Relaxed structures: Ru2Al3

A uniaxial stress strained Ru2Al3 along [100]. Positive strain is tensile. The atoms and the rest of the lattice relaxed, so that the only stress is the imposed one.

Ru2Al3 (I4/mmm), relaxed in r2SCAN-L (VASP):
{"group": "I4/mmm", "cell": {"a": 3.088, "c": 14.24}, "sites": [["Al", "2a", 0, 0, 0], ["Al", "4e", 0, 0, 0.1947], ["Ru", "4e", 0, 0, 0.3938]]}

Ru2Al3 (I4/mmm), -1.5% uniaxial strain along [100], relaxed in r2SCAN (VASP):
{"group": "Immm", "cell": {"a": 3.032, "b": 3.089, "c": 14.325}, "sites": [["Al", "2a", 0, 0, 0], ["Al", "4i", 0, 0, 0.1937], ["Ru", "4i", 0, 0, 0.3943]]}

Ru2Al3 (I4/mmm), -1.5% uniaxial strain along [100], relaxed in PBEsol (Quantum ESPRESSO):
{"group": "Immm", "cell": {"a": 3.027, "b": 3.085, "c": 14.308}, "sites": [["Al", "2b", 0, 0.5, 0.5], ["Al", "4j", 0, 0.5, 0.3065], ["Ru", "4j", 0, 0.5, 0.1054]]}

Ru2Al3 (I4/mmm), -1.5% uniaxial strain along [100], relaxed in r2SCAN-L (VASP):
{"group": "Immm", "cell": {"a": 3.041, "b": 3.101, "c": 14.299}, "sites": [["Al", "2a", 0, 0, 0], ["Al", "4i", 0, 0, 0.1945], ["Ru", "4i", 0, 0, 0.3941]]}

Ru2Al3 (I4/mmm), -0.75% uniaxial strain along [100], relaxed in r2SCAN (VASP):
{"group": "Immm", "cell": {"a": 3.055, "b": 3.084, "c": 14.293}, "sites": [["Al", "2b", 0, 0.5, 0.5], ["Al", "4j", 0, 0.5, 0.3062], ["Ru", "4j", 0, 0.5, 0.1058]]}

Ru2Al3 (I4/mmm), -0.75% uniaxial strain along [100], relaxed in PBEsol (Quantum ESPRESSO):
{"group": "Immm", "cell": {"a": 3.05, "b": 3.079, "c": 14.275}, "sites": [["Al", "2b", 0, 0.5, 0.5], ["Al", "4j", 0, 0.5, 0.3063], ["Ru", "4j", 0, 0.5, 0.1055]]}

Ru2Al3 (I4/mmm), -0.75% uniaxial strain along [100], relaxed in r2SCAN-L (VASP):
{"group": "Immm", "cell": {"a": 3.065, "b": 3.094, "c": 14.269}, "sites": [["Al", "2a", 0, 0, 0], ["Al", "4i", 0, 0, 0.1946], ["Ru", "4i", 0, 0, 0.394]]}

Ru2Al3 (I4/mmm), +0.75% uniaxial strain along [100], relaxed in r2SCAN (VASP):
{"group": "Immm", "cell": {"a": 3.072, "b": 3.101, "c": 14.233}, "sites": [["Al", "2a", 0, 0, 0], ["Al", "4i", 0, 0, 0.1941], ["Ru", "4i", 0, 0, 0.3939]]}

Ru2Al3 (I4/mmm), +0.75% uniaxial strain along [100], relaxed in PBEsol (Quantum ESPRESSO):
{"group": "Immm", "cell": {"a": 3.067, "b": 3.096, "c": 14.211}, "sites": [["Al", "2b", 0, 0.5, 0.5], ["Al", "4j", 0, 0.5, 0.306], ["Ru", "4j", 0, 0.5, 0.1057]]}

Ru2Al3 (I4/mmm), +0.75% uniaxial strain along [100], relaxed in r2SCAN-L (VASP):
{"group": "Immm", "cell": {"a": 3.081, "b": 3.111, "c": 14.211}, "sites": [["Al", "2b", 0, 0.5, 0.5], ["Al", "4j", 0, 0.5, 0.3052], ["Ru", "4j", 0, 0.5, 0.1063]]}

Ru2Al3 (I4/mmm), +1.5% uniaxial strain along [100], relaxed in r2SCAN (VASP):
{"group": "Immm", "cell": {"a": 3.066, "b": 3.124, "c": 14.203}, "sites": [["Al", "2a", 0, 0, 0], ["Al", "4i", 0, 0, 0.1943], ["Ru", "4i", 0, 0, 0.3938]]}

Ru2Al3 (I4/mmm), +1.5% uniaxial strain along [100], relaxed in PBEsol (Quantum ESPRESSO):
{"group": "Immm", "cell": {"a": 3.061, "b": 3.119, "c": 14.18}, "sites": [["Al", "2a", 0, 0, 0], ["Al", "4i", 0, 0, 0.1941], ["Ru", "4i", 0, 0, 0.3941]]}

Ru2Al3 (I4/mmm), +1.5% uniaxial strain along [100], relaxed in r2SCAN-L (VASP):
{"group": "Immm", "cell": {"a": 3.075, "b": 3.134, "c": 14.183}, "sites": [["Al", "2a", 0, 0, 0], ["Al", "4i", 0, 0, 0.195], ["Ru", "4i", 0, 0, 0.3937]]}

Ru2Al3 (I4/mmm), +1.5% uniaxial strain along [100], other dimensions held, relaxed in r2SCAN (VASP):
{"group": "Immm", "cell": {"a": 3.078, "b": 3.124, "c": 14.263}, "sites": [["Al", "2b", 0, 0.5, 0.5], ["Al", "4j", 0, 0.5, 0.306], ["Ru", "4j", 0, 0.5, 0.1061]]}

Ru2Al3 (I4/mmm), +1.5% uniaxial strain along [100], other dimensions held, relaxed in PBEsol (Quantum ESPRESSO):
{"group": "Immm", "cell": {"a": 3.073, "b": 3.119, "c": 14.242}, "sites": [["Al", "2a", 0, 0, 0], ["Al", "4i", 0, 0, 0.1938], ["Ru", "4i", 0, 0, 0.3942]]}

Ru2Al3 (I4/mmm), +1.5% uniaxial strain along [100], other dimensions held, relaxed in r2SCAN-L (VASP):
{"group": "Immm", "cell": {"a": 3.088, "b": 3.134, "c": 14.24}, "sites": [["Al", "2a", 0, 0, 0], ["Al", "4i", 0, 0, 0.1947], ["Ru", "4i", 0, 0, 0.3937]]}
